Orthorhombic Ta2NbMoCo12 from first principles

This crystal was modelled from TaNbCo6 (P-6m2; itself made from NbCo3 by substitution) by replacing 50% of the Nb by Mo in an ordered pattern.

How was it computed?
We optimised the atoms and lattice with plane-wave PBE in VASP, keeping the symmetry. We then ran r2SCAN (VASP) on the result. For comparison we relaxed it with the machine-learned potential MACE-MPA-0.

Computing times, on virtual CPUs of a shared server
Method | k-points | One run
PBE (VASP) | 7×7×7 | 1.8 min on 12 CPUs
r2SCAN (VASP) | 7×7×7 | 6.4 min on 12 CPUs
MACE-MPA-0 | n/a | under 1 s on 1 CPU
One run is the wall time to compute the 16-atom cell from scratch, at fixed geometry with those k-points, plus any analysis of its bands, orbitals and charges, which differs between methods.

The density of states is a broadened average over interpolated bands, and can be 20% or more from the value at the Fermi level itself. The properties listed below are for a state with no moment on Co. A review of the runs doubts the density of states, as the average over energy may be far from the value at the Fermi level itself, and can even change the other way.

Where are the atoms?
The crystal is orthorhombic (Imm2). Its primitive cell in POSCAR format:
Ta2NbMoCo12
1.0
-2.573 4.4566 0
-2.5734 -4.4568 4.1273
2.5734 4.4568 4.1273
Co Mo Nb Ta
12 1 1 2
Direct
0.8412 0.5912 0.9088
0.8433 0.0933 0.4067
0.3165 0.3309 0.1691
0.3147 0.8269 0.6731
0.1601 0.9175 0.0776
0.1601 0.4224 0.5825
0.1601 0.6585 0.3384
0.1601 0.1616 0.8415
0.6798 0.9175 0.0776
0.6798 0.4224 0.5825
0.8454 0.3309 0.1691
0.8392 0.8269 0.6731
0.333 0.583 0.917
0.3335 0.0835 0.4165
0.6667 0.6676 0.3342
0.6667 0.1658 0.8324

What is known of its stability?
At 0 K, MACE-MPA-0 finds no imaginary vibration in a supercell of 32 atoms.

What does the calculation predict?
Property | Method and value
Formation energy (eV/atom) | PBE gives −0.180, MACE-MPA-0 gives −0.158
Volume per atom (Å³) | PBE gives 11.83, MACE-MPA-0 gives 12.05
Bulk modulus (GPa) | MACE-MPA-0 gives 233
Density of states within 0.4 eV of E_F (states/eV per atom) | PBE gives 1.05, r2SCAN gives 0.90

It has no band gap in PBE, and the states at the Fermi level are mainly Co d.